Relaxed structures: NbWS4

Sheets with different numbers of (100) layers were taken from layered NbWS4, stacked as in the bulk. Indices refer to the conventional cell of the ordered crystal (Pmma). On the hexagonal axes of the simpler crystal in which Nb and W aren't told apart, (100) is of the type {0001}. Each sheet stands free in vacuum, and its atoms and in-plane lattice relaxed.

A sheet of NbWS4 (Pmma), 1 layer, relaxed in PBE+D3(BJ) (GPAW):
6
Lattice="3.2432 0 0 0 5.6294 0 0 0 16.1541" pbc="T T F"
S 1.622 1.907 6.502
S 0 4.667 6.534
Nb 0 0.968 8.077
W 1.622 3.734 8.077
S 0 4.667 9.62
S 1.622 1.907 9.652

A sheet of NbWS4 (Pmma), 2 layers, relaxed in PBE+D3(BJ) (GPAW):
12
Lattice="3.2364 0 0 0 5.6188 0 0 0 22.1321" pbc="T T F"
S 1.618 1.9 6.492
S 0 4.653 6.524
Nb 0 0.961 8.071
W 1.618 3.725 8.073
S 1.618 1.899 9.642
S 0 4.656 9.61
S 0 0.963 12.522
S 1.618 3.72 12.49
W 1.618 1.894 14.06
Nb 0 4.658 14.061
S 0 0.965 15.609
S 1.618 3.718 15.64
